Relaxed structures from a DFT study of interstitial B in C (Fd-3m); neutral

They can include metastable forms, forms that only their symmetry keeps from distorting, and reference structures, such as a clean host or a free molecule. Many lattices were held, and may come from another functional.

A supercell with the defect (1 B and 64 C atoms, net moment 1 μB), relaxed in r2SCAN:
65
Lattice="0 0 7.1222 0 -7.1222 0 7.1222 0 0" pbc="T T T"
C 0.416 -3.149 0.415
C 2.213 -1.348 0.446
C 5.792 -1.327 0.447
C 0.469 -6.677 0.455
C 3.985 -6.682 0.468
C 2.294 -4.903 0.508
C 5.681 -4.887 0.509
C 3.999 -3.096 0.457
C 6.666 -5.776 1.331
C 1.321 -4.021 1.327
C 3.099 -2.222 1.338
C 6.664 -2.233 1.329
C 1.334 -0.448 1.348
C 4.892 -0.445 1.335
C 3.125 -5.79 1.375
C 4.861 -3.99 1.371
C 2.215 -6.679 2.238
C 5.776 -6.675 2.215
C 0.43 -4.894 2.222
C 3.986 -4.892 2.223
C 2.206 -3.115 2.22
C 5.775 -3.105 2.227
C 0.435 -1.342 2.227
C 3.995 -1.331 2.226
C 1.329 -5.777 3.112
C 4.848 -5.782 3.071
C 3.119 -4.002 3.087
C 6.653 -4.004 3.104
C 1.318 -2.232 3.125
C 4.891 -2.219 3.111
C 3.097 -0.443 3.116
C 6.668 -0.444 3.111
C 5.673 -4.877 3.913
C 4 -6.69 3.989
C 0.424 -6.645 4.002
C 2.284 -4.896 3.958
C 0.436 -3.142 4.03
C 3.981 -3.095 3.99
C 2.206 -1.323 4.01
C 5.777 -1.338 4.001
C 6.505 -5.753 4.726
C 3.142 -5.802 4.886
C 1.496 -3.987 4.857
C 4.837 -3.983 4.872
C 3.119 -2.195 4.896
C 6.665 -2.23 4.911
C 4.875 -0.46 4.866
C 1.318 -0.429 4.915
C 2.291 -6.726 5.801
B 5.738 -6.685 5.834
C 1.05 -4.952 5.811
C 6.881 -4.957 5.765
C 3.988 -4.888 5.796
C 2.276 -3.079 5.785
C 5.697 -3.068 5.783
C 0.44 -1.338 5.796
C 4.006 -1.325 5.781
C 4.829 -5.77 6.729
C 3.135 -3.986 6.693
C 6.453 -3.978 6.714
C 1.324 -2.244 6.66
C 4.87 -2.19 6.676
C 3.133 -0.475 6.682
C 6.708 -0.447 6.695
C 1.528 -5.848 6.77

A supercell with the defect (1 B and 216 C atoms, net moment 1 μB), relaxed in r2SCAN:
217
Lattice="0 0 10.6834 0 -10.6834 0 10.6834 0 0" pbc="T T T"
C 0.425 -6.718 0.414
C 2.221 -4.909 0.443
C 5.786 -4.886 0.449
C 9.339 -4.894 0.441
C 0.447 -3.119 0.445
C 4.006 -3.122 0.448
C 7.572 -3.109 0.444
C 5.791 -1.344 0.448
C 4.034 -10.251 0.46
C 0.485 -10.238 0.459
C 7.536 -10.238 0.465
C 2.326 -8.47 0.514
C 5.784 -8.456 0.455
C 9.238 -8.449 0.514
C 4.028 -6.669 0.456
C 7.54 -6.664 0.457
C 2.24 -1.347 0.451
C 9.364 -1.33 0.452
C 10.234 -9.337 1.337
C 1.34 -7.589 1.33
C 4.905 -7.564 1.349
C 3.116 -5.789 1.336
C 6.667 -5.776 1.343
C 10.23 -5.799 1.326
C 1.333 -4.014 1.333
C 4.894 -4.005 1.338
C 8.458 -4.002 1.336
C 3.119 -2.234 1.341
C 6.681 -2.226 1.337
C 10.241 -2.228 1.34
C 4.907 -0.455 1.345
C 8.457 -0.443 1.337
C 3.171 -9.354 1.382
C 6.659 -9.352 1.356
C 8.412 -7.553 1.381
C 1.354 -0.447 1.353
C 2.243 -10.243 2.244
C 5.783 -10.242 2.239
C 9.348 -10.238 2.225
C 0.444 -8.46 2.227
C 7.543 -8.454 2.249
C 2.222 -6.68 2.222
C 5.785 -6.672 2.234
C 9.336 -6.673 2.235
C 0.442 -4.905 2.219
C 4.003 -4.896 2.228
C 7.566 -4.891 2.227
C 2.226 -3.123 2.227
C 5.788 -3.116 2.227
C 9.35 -3.117 2.227
C 0.452 -1.339 2.231
C 4.009 -1.342 2.231
C 7.57 -1.336 2.227
C 4.03 -8.46 2.251
C 1.338 -9.351 3.119
C 4.902 -9.35 3.131
C 8.454 -9.347 3.118
C 3.116 -7.569 3.119
C 6.667 -7.564 3.127
C 10.236 -7.565 3.116
C 1.333 -5.789 3.113
C 4.892 -5.784 3.118
C 8.455 -5.779 3.12
C 3.114 -4.008 3.118
C 6.676 -4.004 3.117
C 10.237 -4.01 3.114
C 1.337 -2.231 3.12
C 4.897 -2.228 3.119
C 8.459 -2.227 3.116
C 3.121 -0.451 3.126
C 6.678 -0.448 3.118
C 10.24 -0.447 3.116
C 0.445 -10.24 4.006
C 4.008 -10.242 4.011
C 7.565 -10.241 4.002
C 2.225 -8.459 4.007
C 5.782 -8.457 4.006
C 9.345 -8.456 4.003
C 0.443 -6.676 4.004
C 4.002 -6.675 4.005
C 7.564 -6.671 4.005
C 2.223 -4.898 4.006
C 5.784 -4.894 4.006
C 9.346 -4.893 4.006
C 0.445 -3.121 4.008
C 4.005 -3.118 4.008
C 7.567 -3.115 4.006
C 2.227 -1.34 4.01
C 5.787 -1.338 4.007
C 9.348 -1.338 4.004
C 3.119 -9.349 4.894
C 6.663 -9.347 4.88
C 10.235 -9.348 4.891
C 1.334 -7.566 4.894
C 4.898 -7.566 4.887
C 8.449 -7.564 4.887
C 3.113 -5.785 4.895
C 6.675 -5.782 4.894
C 10.236 -5.783 4.894
C 1.334 -4.01 4.901
C 4.895 -4.005 4.896
C 8.457 -4.004 4.895
C 3.114 -2.229 4.899
C 6.676 -2.227 4.895
C 10.238 -2.227 4.896
C 1.336 -0.447 4.897
C 4.894 -0.448 4.896
C 8.455 -0.449 4.89
C 2.229 -10.238 5.784
C 5.784 -10.243 5.776
C 9.335 -10.236 5.773
C 0.442 -8.455 5.78
C 4.024 -8.458 5.768
C 7.534 -8.456 5.753
C 2.23 -6.681 5.783
C 5.78 -6.671 5.777
C 9.343 -6.668 5.777
C 0.444 -4.903 5.793
C 4.003 -4.894 5.785
C 7.565 -4.891 5.784
C 2.223 -3.116 5.789
C 5.785 -3.115 5.786
C 9.347 -3.119 5.785
C 0.443 -1.333 5.787
C 4.005 -1.339 5.787
C 7.566 -1.338 5.782
C 8.393 -9.344 6.62
C 3.156 -7.568 6.646
C 4.905 -9.352 6.667
C 1.347 -9.336 6.667
C 6.659 -7.562 6.661
C 10.217 -7.569 6.659
C 1.335 -5.8 6.686
C 4.899 -5.779 6.67
C 8.449 -5.782 6.673
C 3.112 -4.006 6.677
C 6.677 -4.002 6.675
C 10.238 -4.009 6.68
C 1.332 -2.222 6.681
C 4.894 -2.228 6.676
C 8.461 -2.229 6.671
C 3.118 -0.446 6.678
C 6.666 -0.45 6.666
C 10.234 -0.439 6.672
C 7.543 -10.246 7.547
C 2.31 -8.461 7.516
C 9.226 -8.44 7.466
C 0.436 -10.204 7.56
C 4.03 -10.25 7.56
C 5.785 -8.458 7.56
C 0.445 -6.712 7.589
C 4.024 -6.67 7.558
C 7.533 -6.663 7.553
C 2.228 -4.898 7.571
C 5.782 -4.886 7.563
C 9.346 -4.901 7.567
C 0.444 -3.115 7.57
C 4.003 -3.115 7.566
C 7.57 -3.115 7.565
C 2.222 -1.327 7.571
C 5.789 -1.343 7.563
C 9.341 -1.334 7.561
C 10.07 -9.31 8.279
C 3.17 -9.366 8.448
C 1.515 -7.556 8.419
C 8.389 -7.549 8.432
C 8.427 -0.46 8.424
C 6.666 -9.351 8.454
C 4.906 -7.563 8.454
C 3.151 -5.764 8.456
C 6.661 -5.771 8.453
C 10.227 -5.801 8.471
C 1.333 -4.01 8.458
C 4.899 -3.996 8.458
C 8.456 -4.002 8.458
C 3.116 -2.228 8.46
C 6.677 -2.23 8.458
C 10.24 -2.218 8.46
C 4.909 -0.458 8.456
C 1.337 -0.428 8.478
C 5.79 -10.246 9.348
C 10.448 -8.525 9.324
C 5.78 -6.665 9.349
C 2.3 -6.647 9.344
C 9.25 -6.633 9.345
C 0.441 -4.906 9.347
C 4.021 -4.882 9.348
C 7.546 -4.875 9.347
C 5.789 -3.115 9.348
C 9.351 -3.111 9.347
C 7.563 -1.338 9.341
C 2.318 -10.293 9.365
B 9.297 -10.246 9.398
C 1.061 -8.521 9.376
C 4.035 -8.46 9.35
C 7.529 -8.449 9.356
C 2.227 -3.122 9.35
C 4.029 -1.358 9.351
C 0.456 -1.333 9.36
C 4.91 -9.354 10.245
C 6.656 -7.555 10.242
C 1.333 -5.808 10.221
C 4.903 -5.774 10.242
C 8.41 -5.755 10.239
C 3.116 -4.011 10.237
C 6.672 -3.993 10.239
C 10.237 -4.008 10.238
C 1.344 -2.232 10.239
C 4.905 -2.238 10.24
C 8.465 -2.217 10.237
C 3.166 -0.485 10.247
C 6.673 -0.451 10.242
C 1.552 -9.414 10.336
C 8.382 -9.328 10.29
C 3.168 -7.561 10.257
C 10.013 -7.542 10.274
C 10.279 -0.445 10.258

A supercell with the defect (1 B and 64 C atoms, net moment 1 μB), relaxed in HSE06 with r2SCAN's correction to the forces for the k-mesh:
65
Lattice="0 0 7.0868 0 -7.0868 0 7.0868 0 0" pbc="T T T"
C 0.424 -3.139 0.411
C 2.212 -1.345 0.444
C 5.774 -1.324 0.444
C 3.974 -6.653 0.466
C 0.478 -6.647 0.455
C 2.293 -4.881 0.506
C 5.663 -4.865 0.509
C 3.989 -3.083 0.455
C 6.64 -5.75 1.327
C 1.323 -4.002 1.322
C 3.091 -2.213 1.334
C 6.64 -2.225 1.323
C 1.336 -0.45 1.345
C 4.876 -0.445 1.329
C 3.117 -5.764 1.37
C 4.844 -3.971 1.367
C 2.215 -6.649 2.227
C 5.757 -6.646 2.204
C 0.438 -4.873 2.211
C 3.975 -4.871 2.211
C 2.204 -3.103 2.209
C 5.756 -3.092 2.216
C 0.443 -1.341 2.216
C 3.985 -1.328 2.215
C 1.332 -5.751 3.097
C 4.83 -5.756 3.056
C 3.111 -3.984 3.074
C 6.627 -3.985 3.089
C 1.319 -2.224 3.112
C 4.874 -2.209 3.097
C 3.09 -0.444 3.102
C 6.643 -0.445 3.096
C 2.281 -4.876 3.94
C 5.652 -4.854 3.889
C 3.99 -6.659 3.969
C 0.432 -6.618 3.979
C 0.444 -3.132 4.011
C 3.97 -3.083 3.97
C 2.204 -1.321 3.991
C 5.76 -1.335 3.981
C 6.487 -5.727 4.689
C 1.492 -3.969 4.834
C 4.822 -3.966 4.849
C 4.86 -0.458 4.843
C 3.133 -5.775 4.864
C 3.112 -2.186 4.873
C 6.64 -2.221 4.888
C 1.319 -0.429 4.891
C 6.845 -4.949 5.74
C 2.289 -6.696 5.772
B 5.723 -6.65 5.808
C 1.05 -4.937 5.783
C 3.978 -4.867 5.766
C 2.273 -3.068 5.756
C 5.68 -3.057 5.754
C 0.449 -1.336 5.767
C 3.997 -1.321 5.753
C 1.326 -2.235 6.629
C 4.854 -2.18 6.645
C 1.529 -5.824 6.743
C 4.811 -5.74 6.7
C 3.126 -3.969 6.661
C 6.428 -3.96 6.684
C 3.126 -0.475 6.65
C 6.686 -0.449 6.666

A supercell with the defect (1 B and 64 C atoms, net moment 1 μB), relaxed in PBEsol with r2SCAN's correction to the forces for the k-mesh:
65
Lattice="0 0 7.1099 0 -7.1099 0 7.1099 0 0" pbc="T T T"
C 0.426 -3.15 0.414
C 2.219 -1.349 0.445
C 5.794 -1.328 0.445
C 0.479 -6.667 0.457
C 3.987 -6.674 0.466
C 2.302 -4.893 0.508
C 5.678 -4.879 0.517
C 4.003 -3.092 0.457
C 6.661 -5.768 1.333
C 1.328 -4.014 1.327
C 3.101 -2.219 1.338
C 6.662 -2.232 1.327
C 1.34 -0.451 1.349
C 4.892 -0.447 1.333
C 3.127 -5.782 1.374
C 4.857 -3.982 1.375
C 2.222 -6.671 2.233
C 5.775 -6.669 2.21
C 0.44 -4.889 2.218
C 3.986 -4.887 2.219
C 2.211 -3.112 2.217
C 5.775 -3.101 2.224
C 0.444 -1.346 2.222
C 3.998 -1.332 2.222
C 1.337 -5.771 3.106
C 4.845 -5.775 3.064
C 3.12 -3.996 3.085
C 6.65 -3.998 3.099
C 1.324 -2.232 3.123
C 4.891 -2.216 3.108
C 3.101 -0.445 3.112
C 6.665 -0.449 3.104
C 5.672 -4.87 3.898
C 4.004 -6.681 3.981
C 0.433 -6.642 3.988
C 2.289 -4.895 3.952
C 0.445 -3.143 4.024
C 3.984 -3.094 3.983
C 2.211 -1.325 4.003
C 5.78 -1.34 3.995
C 6.508 -5.751 4.692
C 1.495 -3.985 4.849
C 3.144 -5.793 4.879
C 4.84 -3.98 4.865
C 3.122 -2.194 4.888
C 6.663 -2.23 4.905
C 4.877 -0.459 4.857
C 1.323 -0.429 4.906
C 2.294 -6.714 5.788
B 5.749 -6.665 5.826
C 6.855 -4.987 5.771
C 1.046 -4.95 5.801
C 3.992 -4.882 5.785
C 2.281 -3.079 5.776
C 5.702 -3.07 5.774
C 0.451 -1.34 5.786
C 4.01 -1.324 5.771
C 4.827 -5.757 6.723
C 3.137 -3.981 6.683
C 6.449 -3.978 6.712
C 1.33 -2.243 6.65
C 4.871 -2.188 6.667
C 3.135 -0.474 6.672
C 6.71 -0.449 6.687
C 1.531 -5.836 6.767
